Crystal record: CaRu2Ga3 (P6/mmm)

The starting structure is a calculated one from the Alexandria database (agm005702013).

Our DFT code relaxed the cell in r2SCAN, with our DFT code's soft PAW datasets, plane waves to 500 eV, Gaussian smearing of 0.1 eV. A copy was also relaxed with the hybrid HSE06 (our DFT code).

Computing times, on virtual CPUs of a shared AMD EPYC server
Method | k-points | One run
r2SCAN (our DFT code) | 8×8×9 | 42 s on 1 CPU
MS2 (VASP) | 8×8×9 | not given
OFR2 (VASP) | 8×8×9 | not given
HSE06 (our DFT code) | 7×7×7 | 47 s on 4 CPUs
PBEsol+DMFT (w2dynamics) | 12×10×10 | not given
One run is the wall time to compute the 6-atom cell from scratch, at fixed geometry with those k-points, plus any analysis of its bands, orbitals and charges, which differs between methods. DMFT's k-points and times are for primitive cells, which can have fewer atoms, and one run covers its bands and all the iterations of its loop.

The plasma energy is the unscreened one, from the bands' slopes on the Fermi surface, which was sampled on a fine grid of its own, and not on the k-mesh. It is not the plasmon's energy, which is shifted by transitions between bands. Among metals that have been measured, Drude fits to optical data mostly come within 10% of such values for simple and noble metals. They are up to about 40% lower for transition metals and their compounds, and lower still for strongly correlated ones. The mean over directions is a root mean square, and can be far from the value in any one direction: here the values in the basal plane and along c differ by a factor of up to 2.0. The resistivity is only the part that phonons cause in a perfect, ordered crystal, by the Boltzmann equation with harmonic phonons and no thermal expansion. In tests, half of 74 compounds measured 1.1 to 2 times r2SCAN's value, or 1.2 to 2.1 times PBEsol's, in part from their defects. A quarter measured more, carbides often several times as much, and a few about a third less than was computed. The mean over directions is the inverse of the mean conductivity, and is near a polycrystal's value. HSE06 tends to make a metal's bands too wide and its moments too large, so a GGA is often nearer to measurement.

The crystal is hexagonal (P6/mmm). Its primitive cell in fractional coordinates:
a, b, c = 5.509, 5.509, 3.971 Å; α, β, γ = 90°, 90°, 120°
Ca 0 0 0
Ga 0.5 0 0.5
Ga 0.5 0.5 0.5
Ga 0 0.5 0.5
Ru 0.3333 0.6667 0
Ru 0.6667 0.3333 0

Formation energy (eV/atom): r2SCAN gives −0.387, HSE06 gives −0.420
Volume per atom (Å³): r2SCAN gives 17.40, HSE06 gives 17.54
Resistivity from phonons at 300 K (mean over directions), in μΩ cm: r2SCAN gives 47.5
Drude plasma energy (mean over directions), in eV: r2SCAN gives 3.83

It has no band gap in r2SCAN, and the states at the Fermi level are mainly Ru d. It has none in HSE06 either. Dynamical mean-field theory (PBEsol+DMFT in w2dynamics; U = 4.7 eV and J = 0.62 eV on Ru d) describes the paramagnet at 600 K. Such results depend on U and J. The paramagnet is a Fermi liquid. It has a mass enhancement of 1.3 and no large unscreened d moment.

At 0 K, r2SCAN finds no imaginary vibration in a supercell of 72 atoms.